Relaxed structures: Co3Pd

In Co3Pd, the spins of the Co atoms were started parallel, alternating in sign from one plane of Co to the next, or absent. Indices refer to the conventional cell of the ordered crystal (Imm2). On the hexagonal axes of the simpler crystal in which Co and Pd aren't told apart, (100) is of the type {11-20}. The atoms, the lattice and the sizes of the moments relaxed in each state.

Co3Pd (Imm2), spins ferromagnetic, relaxed in PBEsol (VASP):
{"group": "Imm2", "cell": {"a": 2.568, "b": 8.193, "c": 4.393}, "sites": [["Co", "2a", 0, 0, 0.3308], ["Co", "4d", 0, 0.2567, 0.6722], ["Pd", "2b", 0, 0.5, 0.3248]]}

Co3Pd (Imm2), spins alternating (100) planes, relaxed in PBEsol (VASP):
{"group": "Imm2", "cell": {"a": 2.523, "b": 8.271, "c": 4.433}, "sites": [["Co", "2a", 0, 0, 0.3452], ["Co", "4d", 0, 0.249, 0.6556], ["Pd", "2b", 0, 0.5, 0.3436]]}

Co3Pd (Imm2), no spin, relaxed in PBEsol (VASP):
{"group": "Imm2", "cell": {"a": 2.538, "b": 8.135, "c": 4.326}, "sites": [["Co", "2a", 0, 0, 0.3289], ["Co", "4d", 0, 0.2574, 0.6733], ["Pd", "2b", 0, 0.5, 0.3245]]}
